Relaxed structures: Ba2FeWO6

In Ba2FeWO6, every Ba atom was replaced by Ca, Sr or Pb. Each began in the structure of Ba2FeWO6, and the atoms and the lattice relaxed within its symmetry.

Ba2FeWO6 (Fm-3m), spin-polarized, relaxed in AM05 (VASP):
{"group": "Fm-3m", "cell": {"a": 8.062}, "sites": [["Ba", "8c", 0.25, 0.25, 0.25], ["Fe", "4a", 0, 0, 0], ["O", "24e", 0, 0, 0.259], ["W", "4b", 0, 0, 0.5]]}

Ca2FeWO6 (Fm-3m), spin-polarized, unstable to distortion according to a learned potential, relaxed in r2SCAN (our DFT code):
{"group": "Fm-3m", "cell": {"a": 7.808}, "sites": [["Ca", "8c", 0.25, 0.25, 0.25], ["Fe", "4a", 0, 0, 0], ["O", "24e", 0, 0, 0.2546], ["W", "4b", 0, 0, 0.5]]}

Ca2FeWO6 (Fm-3m), spin-polarized, unstable to distortion according to a learned potential, relaxed in PBEsol (our DFT code):
{"group": "Fm-3m", "cell": {"a": 7.787}, "sites": [["Ca", "8c", 0.25, 0.25, 0.25], ["Fe", "4a", 0, 0, 0], ["O", "24e", 0, 0, 0.2543], ["W", "4b", 0, 0, 0.5]]}

Ca2FeWO6 (Fm-3m), spin-polarized, unstable to distortion according to a learned potential, relaxed in AM05 (VASP) (doubtful):
{"group": "Fm-3m", "cell": {"a": 7.695}, "sites": [["Ca", "8c", 0.25, 0.25, 0.25], ["Fe", "4a", 0, 0, 0], ["O", "24e", 0, 0, 0.2505], ["W", "4b", 0, 0, 0.5]]}

Sr2FeWO6 (Fm-3m), spin-polarized, unstable to distortion according to a learned potential, relaxed in PBEsol (our DFT code):
{"group": "Fm-3m", "cell": {"a": 7.885}, "sites": [["Fe", "4a", 0, 0, 0], ["O", "24e", 0, 0, 0.256], ["Sr", "8c", 0.25, 0.25, 0.25], ["W", "4b", 0, 0, 0.5]]}

Sr2FeWO6 (Fm-3m), spin-polarized, unstable to distortion according to a learned potential, relaxed in AM05 (VASP):
{"group": "Fm-3m", "cell": {"a": 7.912}, "sites": [["Fe", "4a", 0, 0, 0], ["O", "24e", 0, 0, 0.2563], ["Sr", "8c", 0.25, 0.25, 0.25], ["W", "4b", 0, 0, 0.5]]}

Pb2FeWO6 (Fm-3m), spin-polarized, unstable to distortion according to a learned potential, relaxed in AM05 (VASP):
{"group": "Fm-3m", "cell": {"a": 7.957}, "sites": [["Fe", "4a", 0, 0, 0], ["O", "24e", 0, 0, 0.2569], ["Pb", "8c", 0.25, 0.25, 0.25], ["W", "4b", 0, 0, 0.5]]}

Pb2FeWO6 (Fm-3m), held on the lattice of Ba2FeWO6, spin-polarized, relaxed in r2SCAN (our DFT code):
{"group": "Fm-3m", "cell": {"a": 8.093}, "sites": [["Fe", "4a", 0, 0, 0], ["O", "24e", 0, 0, 0.2592], ["Pb", "8c", 0.25, 0.25, 0.25], ["W", "4b", 0, 0, 0.5]]}

Pb2FeWO6 (Fm-3m), held on the lattice of Ba2FeWO6, spin-polarized, relaxed in PBEsol (our DFT code):
{"group": "Fm-3m", "cell": {"a": 8.042}, "sites": [["Fe", "4a", 0, 0, 0], ["O", "24e", 0, 0, 0.2583], ["Pb", "8c", 0.25, 0.25, 0.25], ["W", "4b", 0, 0, 0.5]]}

Pb2FeWO6 (Fm-3m), held on the lattice of Ba2FeWO6, spin-polarized, relaxed in AM05 (VASP):
{"group": "Fm-3m", "cell": {"a": 8.062}, "sites": [["Fe", "4a", 0, 0, 0], ["O", "24e", 0, 0, 0.2585], ["Pb", "8c", 0.25, 0.25, 0.25], ["W", "4b", 0, 0, 0.5]]}
